Relaxed structures from a DFT study of P on O's site in Pb2ZrTiO6 (R3m)

They can include metastable forms and reference structures, such as a clean host or a free molecule. Learned potentials proposed many of the starting structures, and made any amorphous part.

A periodic cell (35 O, 1 P, 12 Pb, 6 Ti and 6 Zr atoms, charge +4, net moment 1 μB), relaxed in DD-RSH-CAM:
60
Lattice="5.7339 -6.621 -4.7477 -2.867 8.2762 -4.7477 5.7339 6.621 4.7477" pbc="T T T"
O 4.203 2.4 -7.584
Pb 2.368 4.856 -7.113
Ti 2.916 1.66 -6.256
O 5.576 -1.593 -5.419
O 4.243 5.93 -5.351
O 2.752 3.284 -5.282
O 4.221 0.894 -5.16
O 1.33 5.834 -5.25
O 7.111 5.776 -5.156
Pb 0.191 3.202 -4.762
Pb 3.048 8.159 -4.809
Pb 5.923 3.247 -4.74
Pb -2.733 8.235 -4.708
Zr 5.584 0.018 -4.037
Zr 2.971 4.947 -3.969
P 7.309 -2.474 -3.835
Zr 8.66 4.955 -3.838
O 4.345 3.986 -2.872
O 4.216 -0.922 -2.822
O 5.756 1.641 -2.803
O 7.114 4.026 -2.829
O 1.372 4.101 -2.842
O 2.8 6.654 -2.819
O 8.516 6.68 -2.778
O 1.482 9.032 -2.758
O 7.189 8.998 -2.814
O 4.168 9.06 -2.828
Pb 0.324 6.566 -2.556
Pb 8.714 1.678 -2.463
Pb 3.097 1.791 -2.532
Pb 6.044 6.667 -2.398
Ti -0.135 3.396 -1.579
Ti 2.823 -1.574 -1.459
Ti 5.811 3.228 -1.467
Ti 2.914 8.357 -1.455
Ti 8.778 -1.658 -1.342
Pb 3.351 5.279 -0.753
O 8.442 -0.005 -0.562
O 2.724 0.058 -0.523
O 4.274 2.474 -0.55
O 7.131 2.485 -0.48
O 10.012 2.493 -0.538
O 5.719 4.934 -0.534
O 1.435 7.429 -0.518
O 4.245 7.45 -0.461
O 7.142 7.459 -0.496
O 2.832 9.932 -0.517
O 4.246 12.489 -0.514
O 1.369 2.956 -0.12
Pb 8.511 4.942 -0.015
Zr 2.992 1.524 0.891
Zr 8.601 1.59 0.857
Zr 5.735 6.626 1.001
O 8.504 3.345 1.939
O 2.662 3.49 1.876
O 7.204 5.657 1.921
O 4.364 10.603 1.904
O 4.1 5.804 1.999
O 5.798 8.348 2.027
Pb 6.031 3.278 2.273

A periodic cell (35 O, 1 P, 12 Pb, 6 Ti and 6 Zr atoms, charge +3), relaxed in DD-RSH-CAM:
60
Lattice="5.7339 -6.621 -4.7477 -2.867 8.2762 -4.7477 5.7339 6.621 4.7477" pbc="T T T"
O 4.184 2.458 -7.618
Ti 2.906 1.705 -6.324
Ti 5.814 6.648 -5.612
O 4.243 0.867 -5.269
O 2.749 3.275 -5.317
O 1.411 5.798 -5.337
O 5.722 -1.737 -5.208
O 7.287 5.617 -5.229
O 4.364 5.689 -5.14
Pb 2.893 -1.644 -4.723
Pb 0.037 3.244 -4.733
Pb 5.897 3.348 -4.732
Zr 5.624 0.089 -4.068
Zr 2.844 4.93 -4.027
Zr 8.7 5.054 -3.795
P 8.178 -1.454 -3.076
O 4.213 -0.827 -2.866
O 5.783 1.7 -2.87
O 1.405 9.041 -2.884
O 1.312 4.009 -2.847
O 4.237 3.967 -2.837
O 7.069 4.113 -2.809
O 2.708 6.621 -2.847
O 8.471 6.733 -2.758
O 4.108 9.144 -2.777
O 7.239 9.166 -2.793
Pb 2.992 1.788 -2.553
Pb 0.225 6.916 -2.648
Pb 5.434 -3.397 -2.535
Pb 8.81 1.903 -2.492
Pb 5.997 6.607 -2.378
Ti 2.866 -1.604 -1.474
Ti 5.801 3.258 -1.507
Ti 0.013 3.397 -1.476
Ti 2.89 8.367 -1.459
Pb 3.061 5.195 -0.971
O 1.343 2.32 -0.624
O 4.325 2.346 -0.61
O 5.594 4.93 -0.602
O 4.164 7.338 -0.566
O 1.355 7.47 -0.641
O 2.821 -0.052 -0.483
O 10.043 2.436 -0.494
O 7.107 2.522 -0.469
O 7.082 7.43 -0.505
O 4.351 12.343 -0.515
O 2.846 9.846 -0.422
O 8.497 0.028 -0.296
Pb 0.063 0.308 -0.149
Pb 5.703 0.156 -0.025
Zr 2.848 1.726 0.747
Zr 5.73 6.592 0.836
Zr 8.547 1.683 0.932
O 2.692 3.595 1.553
O 8.659 3.454 1.907
O 7.119 5.65 1.933
O 5.539 8.263 1.864
O 3.951 5.701 1.984
O 4.314 10.592 1.999
Pb 5.88 3.372 2.395

A periodic cell (35 O, 1 P, 12 Pb, 6 Ti and 6 Zr atoms, charge +2, net moment 1 μB), relaxed in DD-RSH-CAM:
60
Lattice="5.7339 -6.621 -4.7477 -2.867 8.2762 -4.7477 5.7339 6.621 4.7477" pbc="T T T"
O 4.355 2.411 -7.652
Ti 2.729 1.697 -6.246
Ti 6.013 6.682 -5.801
O 5.733 -1.702 -5.386
O 4.291 0.86 -5.356
O 1.483 5.819 -5.345
O 2.97 3.27 -5.236
O 7.282 5.445 -5.249
O 4.606 5.683 -5.017
Pb 5.72 -6.303 -4.807
Pb 5.602 3.481 -4.832
Zr 5.542 0.001 -4.124
Zr 2.822 5.045 -4.068
Zr 8.638 5.015 -3.78
P 7.539 -1.622 -2.946
O 4.265 -0.937 -2.862
O 7.21 3.916 -2.765
O 4.466 3.972 -2.796
O 1.551 4.053 -2.807
O 8.674 6.696 -2.774
O 1.503 9.128 -2.792
O 7.301 9.133 -2.769
O 5.974 1.415 -2.745
Pb 2.578 1.92 -2.689
O 2.992 6.596 -2.743
Pb -0.196 6.988 -2.683
O 4.315 8.973 -2.695
Pb 5.251 -3.329 -2.639
Pb 8.286 1.837 -2.647
Pb 5.449 6.834 -2.461
Ti 2.753 8.428 -1.599
Ti 2.829 -1.559 -1.524
Ti -0.108 3.336 -1.513
Ti 5.687 3.414 -1.495
Pb 2.652 5.289 -0.844
O 1.429 2.396 -0.603
O 1.476 7.357 -0.598
O 2.976 -0.04 -0.484
Pb 5.526 0.293 -0.523
O 4.438 2.367 -0.522
O 7.183 2.385 -0.523
O 4.304 7.327 -0.459
O 7.249 7.428 -0.456
O 4.363 12.398 -0.525
O 10.155 2.455 -0.424
O 5.829 4.877 -0.437
O 3.003 9.777 -0.418
O 8.787 -0.068 -0.207
Pb 8.348 5.118 -0.117
Pb 5.504 9.877 -0.095
Zr 2.848 1.77 0.747
Zr 8.472 1.693 0.869
Zr 5.581 6.612 0.956
O 2.601 3.6 1.727
O 8.649 3.381 1.945
O 7.27 5.681 1.907
O 5.854 8.35 1.882
O 4.429 10.612 1.876
Pb 5.815 3.549 2.341
O 4.467 5.618 2.279

A periodic cell (35 O, 1 P, 12 Pb, 6 Ti and 6 Zr atoms, charge +1), relaxed in DD-RSH-CAM:
60
Lattice="5.7339 -6.621 -4.7477 -2.867 8.2762 -4.7477 5.7339 6.621 4.7477" pbc="T T T"
O 4.357 2.416 -7.63
Ti 2.732 1.699 -6.237
Ti 6.005 6.651 -5.853
O 5.721 -1.721 -5.37
O 4.267 0.794 -5.363
O 1.515 5.84 -5.351
O 7.287 5.415 -5.27
O 2.95 3.246 -5.237
O 4.631 5.636 -4.968
Pb 5.729 -6.338 -4.802
Pb 5.634 3.483 -4.811
Zr 5.56 0.004 -4.094
Zr 2.836 5.038 -4.02
Zr 8.638 4.995 -3.797
P 7.453 -1.486 -2.919
O 4.18 -0.926 -2.902
O 5.954 1.442 -2.766
O 4.435 3.937 -2.794
O 7.19 3.916 -2.781
O 1.498 4.025 -2.848
O 2.975 6.629 -2.781
O 8.666 6.691 -2.822
O 7.288 9.064 -2.775
O 1.522 9.154 -2.844
Pb -0.196 6.979 -2.666
O 4.321 8.957 -2.736
Pb 5.33 -3.234 -2.622
Pb 8.301 1.801 -2.636
Pb 2.624 1.938 -2.641
Pb 5.478 6.854 -2.488
Ti 2.761 8.426 -1.603
Ti 2.846 -1.537 -1.517
Ti -0.097 3.337 -1.517
Ti 5.693 3.384 -1.486
Pb 2.713 5.342 -0.728
O 1.431 7.394 -0.678
O 1.432 2.396 -0.609
O 2.951 -0.031 -0.479
O 7.173 2.338 -0.53
O 4.41 2.363 -0.527
O 10.129 2.425 -0.474
O 4.258 7.287 -0.473
O 7.232 7.406 -0.466
O 4.364 12.401 -0.531
Pb 5.531 0.281 -0.38
O 5.813 4.841 -0.439
O 3.022 9.769 -0.433
O 8.798 -0.114 -0.217
Pb 8.391 5.134 -0.102
Pb 5.562 9.923 -0.067
Zr 2.826 1.834 0.79
Zr 8.53 1.701 0.874
Zr 5.604 6.611 0.945
O 2.537 3.668 1.726
O 8.613 3.38 1.936
O 7.271 5.699 1.908
O 5.824 8.351 1.865
O 4.429 10.617 1.875
Pb 5.861 3.569 2.316
O 4.526 5.607 2.293

A periodic cell (35 O, 1 P, 12 Pb, 6 Ti and 6 Zr atoms, net moment 1 μB), relaxed in DD-RSH-CAM:
60
Lattice="5.7339 -6.621 -4.7477 -2.867 8.2762 -4.7477 5.7339 6.621 4.7477" pbc="T T T"
O 4.389 2.381 -7.637
O 1.622 2.509 -7.553
Ti 2.706 1.671 -6.257
Ti 5.982 6.537 -5.919
O 4.277 0.899 -5.463
O 5.743 -1.663 -5.388
O 1.573 5.832 -5.382
O 3.041 3.281 -5.241
O 7.46 5.668 -5.239
Pb 5.46 3.384 -5.12
O 4.632 5.659 -4.971
Zr 5.434 0.127 -4.08
Zr 2.805 5.004 -4.008
Zr 8.587 4.913 -3.763
O 4.231 -0.898 -2.908
O 5.756 1.764 -2.911
O 8.694 6.71 -2.851
O 1.631 8.99 -2.918
P 7.304 -0.978 -2.76
O 0.155 1.702 -2.786
O 1.541 4.062 -2.757
Pb 5.404 -3.205 -2.704
O 4.381 4.104 -2.713
O 7.17 4.052 -2.697
O 3.008 6.599 -2.721
Pb -0.282 6.867 -2.749
O 4.385 8.947 -2.7
Pb 8.184 1.662 -2.644
Pb 2.508 1.823 -2.606
Pb 5.41 6.697 -2.515
Ti 5.612 3.378 -1.607
Ti 2.761 8.3 -1.58
Ti 2.797 -1.623 -1.523
Ti -0.136 3.312 -1.538
Pb 2.422 5.112 -0.672
O 7.212 2.273 -0.571
O 1.443 7.429 -0.617
O 3.009 -0.069 -0.506
O 4.449 2.369 -0.498
O 10.16 2.45 -0.459
O 1.508 2.56 -0.523
O 4.31 7.417 -0.451
O 7.245 7.46 -0.463
O 2.991 9.839 -0.5
O 4.508 12.356 -0.46
O 5.849 4.851 -0.406
Pb 5.459 0.21 -0.346
O 8.913 -0.198 -0.197
Pb 5.386 9.853 -0.244
Pb 8.277 4.92 -0.076
Pb 11.402 0.11 -0.041
Zr 8.529 1.617 0.844
Zr 2.863 1.79 0.823
Zr 5.59 6.578 0.916
O 8.693 3.371 1.871
O 7.281 5.711 1.923
O 4.464 10.626 1.861
O 3.162 3.161 2.201
Pb 5.564 3.392 2.21
O 4.41 5.624 2.156

A periodic cell (35 O, 1 P, 12 Pb, 6 Ti and 6 Zr atoms, charge -1), relaxed in DD-RSH-CAM:
60
Lattice="5.7339 -6.621 -4.7477 -2.867 8.2762 -4.7477 5.7339 6.621 4.7477" pbc="T T T"
O 4.344 2.385 -7.705
Ti 2.712 1.691 -6.3
O 4.289 0.901 -5.521
O 5.732 -1.666 -5.405
O 1.6 5.855 -5.446
O 3.022 3.28 -5.3
O 7.459 5.68 -5.314
Pb 5.476 3.382 -5.027
O 4.651 5.645 -4.994
Zr 5.417 0.108 -4.098
Zr 2.801 5.018 -3.989
Zr 8.563 4.914 -3.823
O 4.102 -0.872 -3.003
O 5.72 1.79 -3.003
O 1.461 4.032 -2.901
O 8.707 6.69 -2.899
O 1.573 9.012 -2.903
O 4.35 4.07 -2.791
O 7.129 4.064 -2.783
O 3 6.657 -2.841
Pb -0.289 6.869 -2.763
O 4.371 8.959 -2.783
O 7.314 9.082 -2.848
Pb 5.464 -3.181 -2.692
P 7.184 -0.921 -2.709
Pb 8.181 1.643 -2.707
Pb 2.53 1.899 -2.606
Pb 5.399 6.745 -2.581
Ti 2.807 -1.593 -1.582
Ti -0.12 3.335 -1.573
Ti 5.603 3.379 -1.62
Ti 2.756 8.322 -1.615
Ti 8.815 -1.75 -1.265
O 2.951 -0.085 -0.554
O 7.19 2.27 -0.64
O 4.42 2.373 -0.559
O 1.502 2.56 -0.57
O 1.456 7.428 -0.643
O 10.161 2.438 -0.515
O 5.837 4.83 -0.46
O 4.277 7.363 -0.509
O 7.263 7.421 -0.497
O 3.004 9.831 -0.524
O 4.532 12.296 -0.512
Pb 2.487 5.181 -0.4
O 8.897 -0.195 -0.278
Pb 5.531 0.175 -0.345
Pb 5.433 10.02 -0.267
Pb 11.383 0.123 -0.104
Pb 8.289 4.97 -0.121
Zr 8.54 1.634 0.782
Zr 2.867 1.782 0.809
Zr 5.605 6.63 0.861
O 8.689 3.348 1.824
O 4.452 10.645 1.826
O 7.221 5.642 1.883
O 5.87 8.305 1.938
O 3.115 3.229 2.096
Pb 5.587 3.481 2.144
O 4.435 5.627 2.076

A periodic cell (36 O, 12 Pb, 6 Ti and 6 Zr atoms), relaxed in HSE06:
60
Lattice="5.7339 -6.621 -4.7477 -2.867 8.2762 -4.7477 5.7339 6.621 4.7477" pbc="T T T"
O 4.299 2.373 -7.607
Ti 2.774 1.685 -6.263
O 5.799 -1.692 -5.279
O 4.362 0.86 -5.311
O 2.979 3.277 -5.272
O 1.451 5.768 -5.31
O 4.376 5.777 -5.263
O 7.199 5.795 -5.311
Pb 5.482 3.342 -4.885
Zr 5.653 0.02 -3.906
Zr 2.778 4.999 -3.903
Zr 8.509 4.999 -3.904
O 7.266 -0.891 -2.871
O 4.414 4.082 -2.866
O 1.545 9.041 -2.861
O 4.296 8.985 -2.86
O 7.281 9.048 -2.856
O 4.303 -0.944 -2.819
O 5.841 1.715 -2.839
O 1.442 4.016 -2.82
O 7.181 4.022 -2.811
O 2.976 6.68 -2.82
O 8.715 6.684 -2.819
Pb 2.559 1.797 -2.569
Pb 8.316 1.795 -2.565
Pb -0.292 6.763 -2.559
Pb 5.43 6.752 -2.566
Pb 5.477 -3.155 -2.531
Ti 2.792 -1.606 -1.509
Ti 8.522 -1.615 -1.502
Ti -0.085 3.368 -1.525
Ti 5.651 3.357 -1.525
Ti 2.773 8.305 -1.51
O 1.458 2.466 -0.56
O 7.204 2.477 -0.558
O 4.348 7.459 -0.569
O 2.929 -0.048 -0.525
O 8.661 -0.039 -0.534
O 4.412 2.445 -0.503
O 10.134 2.452 -0.514
O 5.818 4.925 -0.53
O 1.538 7.428 -0.495
O 7.273 7.438 -0.498
O 2.968 9.894 -0.524
O 4.385 12.385 -0.517
Pb 5.589 0.133 -0.095
Pb 11.332 0.136 -0.099
Pb 2.697 5.036 -0.067
Pb 8.393 4.989 -0.097
Pb 5.496 10.02 -0.141
Zr 2.808 1.691 0.83
Zr 8.548 1.68 0.833
Zr 5.663 6.655 0.837
O 2.96 3.374 1.902
O 8.694 3.382 1.886
O 4.29 5.675 1.889
O 7.27 5.729 1.881
O 5.84 8.333 1.913
O 4.415 10.704 1.869
Pb 5.48 3.455 2.222

A periodic cell (35 O, 1 P, 12 Pb, 6 Ti and 6 Zr atoms, charge +3), relaxed in r2SCAN:
60
Lattice="5.7339 -6.621 -4.7477 -2.867 8.2762 -4.7477 5.7339 6.621 4.7477" pbc="T T T"
O 4.202 2.468 -7.579
Ti 2.915 1.698 -6.333
Ti 5.825 6.646 -5.673
O 2.727 3.263 -5.275
O 7.3 5.594 -5.293
O 1.423 5.799 -5.311
O 5.725 -1.752 -5.158
O 4.232 0.841 -5.225
O 4.367 5.665 -5.182
Pb 2.893 -1.623 -4.791
Pb 5.902 3.324 -4.794
Zr 5.664 0.062 -4.042
Zr 2.849 4.935 -4.03
Zr 8.707 5.042 -3.822
P 8.114 -1.386 -3.124
O 4.222 -0.813 -2.815
O 5.823 1.681 -2.823
O 4.259 3.949 -2.835
O 1.323 4.02 -2.833
O 7.06 4.137 -2.81
O 2.721 6.647 -2.837
O 1.417 9.08 -2.834
O 7.226 9.14 -2.766
O 4.13 9.152 -2.759
O 8.462 6.72 -2.747
Pb 0.2 6.89 -2.674
Pb 5.449 -3.392 -2.581
Pb 2.997 1.765 -2.599
Pb 8.775 1.898 -2.525
Pb 5.963 6.622 -2.399
Ti 2.87 -1.6 -1.483
Ti 5.804 3.272 -1.526
Ti 0.017 3.378 -1.499
Ti 2.886 8.357 -1.475
Pb 3.049 5.145 -0.962
O 1.35 2.299 -0.612
O 4.33 2.349 -0.584
O 5.583 4.938 -0.568
O 1.343 7.477 -0.624
O 10.056 2.419 -0.466
O 4.176 7.338 -0.541
O 7.078 7.434 -0.48
O 4.369 12.308 -0.51
O 2.818 -0.054 -0.422
O 7.129 2.541 -0.449
O 2.845 9.835 -0.372
O 8.477 0.031 -0.319
Pb 0.078 0.28 -0.213
Pb 5.694 0.167 -0.088
Pb 5.786 9.87 -0.06
Zr 2.862 1.744 0.768
Zr 5.72 6.599 0.838
Zr 8.564 1.694 0.922
O 2.632 3.641 1.573
O 8.663 3.463 1.913
O 5.533 8.277 1.913
O 3.912 5.747 1.969
O 7.1 5.656 1.98
O 4.304 10.621 2.032
Pb 5.893 3.354 2.319
